Crystal record: CrW2CAs2 (Amm2)

CrW2CAs2 was modelled from CrW2CN2 (Amm2; itself made from WN by substitution) by replacing N by As.

PBEsol: plane-wave DFT (VASP), gave the structure
MACE-MPA-0: machine-learned potential, relaxed for itself
LAK: meta-GGA DFT (VASP), at the PBEsol geometry

Computing times, on virtual CPUs of a shared server
Method | k-points | One run
PBEsol (VASP) | 10×11×10 | 4.6 min on 4 CPUs
LAK (VASP) | 10×11×10 | 7.3 min on 12 CPUs
MACE-MPA-0 | n/a | under 1 s on 1 CPU
One run is the wall time to compute the 6-atom cell from scratch, at fixed geometry with those k-points, plus any analysis of its bands, orbitals and charges, which differs between methods.

The formation energy's elemental references include diamond-cubic C. The density of states is a broadened average over interpolated bands, and can be 20% or more from the value at the Fermi level itself. Bulk CrW2CAs2 was computed with parallel spins. At its relaxed geometry under PBEsol, one antiparallel start ends within 15 meV per magnetic atom, so the true order is left open.

data_CrW2CAs2
_symmetry_space_group_name_H-M 'Amm2'
_symmetry_Int_Tables_number 38
_cell_length_a 3.025
_cell_length_b 3.102
_cell_length_c 17.135
_cell_angle_alpha 90
_cell_angle_beta 90
_cell_angle_gamma 90
loop_
_atom_site_label
_atom_site_fract_x
_atom_site_fract_y
_atom_site_fract_z
C1 0 0 0.8883
As1 0 0 0.5571
As2 0 0 0.2256
Cr1 0.5 0 0.6676
W1 0.5 0 0.982
W2 0.5 0 0.3461

Property | PBEsol | MACE-MPA-0 | LAK
Formation energy (eV/atom) | 0.035 | 0.191 | n/a
Spin moment per atom (μB) | 0.11 | n/a | 0.31
Volume per atom (Å³) | 13.40 | 13.99 | n/a
Bulk modulus (GPa) | n/a | 130 | n/a
Density of states at E_F (states/eV per atom) | 0.48 | n/a | 0.40

It has no band gap in PBEsol, and the states at the Fermi level are mainly Cr d and W d.

At 0 K, MACE-MPA-0 finds it unstable, with imaginary vibration in a supercell of 24 atoms (down to 48i cm⁻¹). In PBEsol it is unstable against its elements.